Relaxed structures: Ge5Si6

In Ge5Si6 at 6 GPa, every Ge atom was replaced by Pd, Pt or Pb. Each began in the structure of Ge5Si6, and the atoms and the lattice relaxed at 6 GPa within its symmetry.

Ge5Si6 (C2/c), at 6 GPa, relaxed in TPSS (VASP):
{"group": "C2/c", "cell": {"a": 8.762, "b": 7.391, "c": 11.431, "beta": 95.27}, "sites": [["Ge", "4e", 0, 0.2935, 0.25], ["Ge", "8f", 0.1233, 0.2981, 0.5456], ["Ge", "8f", 0.2389, 0.112, 0.9069], ["Si", "4a", 0, 0, 0], ["Si", "4e", 0, 0.2257, 0.75], ["Si", "8f", 0.108, 0.461, 0.8812], ["Si", "8f", 0.1495, 0.031, 0.1922]]}

Pd5Si6 (C2/c), at 6 GPa, relaxed in PBEsol (VASP):
{"group": "C2/c", "cell": {"a": 5.734, "b": 7.534, "c": 14.17, "beta": 93.37}, "sites": [["Pd", "4e", 0, 0.2777, 0.25], ["Pd", "8f", 0.1678, 0.2808, 0.5875], ["Pd", "8f", 0.1737, 0.3386, 0.0752], ["Si", "4a", 0, 0, 0], ["Si", "4e", 0, 0.2512, 0.75], ["Si", "8f", 0.1638, 0.4764, 0.8856], ["Si", "8f", 0.2175, 0.014, 0.2836]]}

Pd5Si6 (C2/c), at 6 GPa, relaxed in TPSS (VASP):
{"group": "C2/c", "cell": {"a": 5.721, "b": 7.602, "c": 14.169, "beta": 93.83}, "sites": [["Pd", "4e", 0, 0.2794, 0.25], ["Pd", "8f", 0.1674, 0.28, 0.5879], ["Pd", "8f", 0.1702, 0.341, 0.0742], ["Si", "4a", 0, 0, 0], ["Si", "4e", 0, 0.2514, 0.75], ["Si", "8f", 0.1665, 0.4737, 0.884], ["Si", "8f", 0.2157, 0.0141, 0.2834]]}

Pt5Si6 (C2/c), at 6 GPa, relaxed in PBEsol (VASP):
{"group": "C2/c", "cell": {"a": 8.735, "b": 8.91, "c": 8.639, "beta": 92.18}, "sites": [["Pt", "4e", 0, 0.4031, 0.75], ["Pt", "8f", 0.0862, 0.2565, 0.0204], ["Pt", "8f", 0.2264, 0.0023, 0.3657], ["Si", "4a", 0, 0, 0], ["Si", "4e", 0, 0.1379, 0.25], ["Si", "8f", 0.1266, 0.4108, 0.4132], ["Si", "8f", 0.2231, 0.251, 0.756]]}

Pt5Si6 (C2/c), at 6 GPa, relaxed in TPSS (VASP):
{"group": "C2/c", "cell": {"a": 8.76, "b": 8.979, "c": 8.638, "beta": 92.29}, "sites": [["Pt", "4e", 0, 0.4057, 0.75], ["Pt", "8f", 0.0858, 0.2557, 0.02], ["Pt", "8f", 0.2265, 0.0007, 0.366], ["Si", "4a", 0, 0, 0], ["Si", "4e", 0, 0.137, 0.25], ["Si", "8f", 0.1277, 0.4083, 0.4122], ["Si", "8f", 0.2235, 0.2531, 0.7547]]}

Pb5Si6 (C2/c), at 6 GPa, relaxed in PBEsol (VASP):
{"group": "C2/c", "cell": {"a": 9.374, "b": 8.37, "c": 12.091, "beta": 91.61}, "sites": [["Pb", "4e", 0, 0.2973, 0.25], ["Pb", "8f", 0.0906, 0.3113, 0.5123], ["Pb", "8f", 0.2463, 0.1101, 0.9008], ["Si", "4a", 0, 0, 0], ["Si", "4e", 0, 0.2766, 0.75], ["Si", "8f", 0.1004, 0.021, 0.6847], ["Si", "8f", 0.1622, 0.4393, 0.855]]}

Pb5Si6 (C2/c), at 6 GPa, relaxed in TPSS (VASP):
{"group": "C2/c", "cell": {"a": 9.305, "b": 8.508, "c": 12.223, "beta": 92.22}, "sites": [["Pb", "4e", 0, 0.2932, 0.25], ["Pb", "8f", 0.0889, 0.313, 0.5111], ["Pb", "8f", 0.249, 0.112, 0.9026], ["Si", "4a", 0, 0, 0], ["Si", "4e", 0, 0.2797, 0.75], ["Si", "8f", 0.0956, 0.0271, 0.6838], ["Si", "8f", 0.167, 0.4409, 0.8503]]}
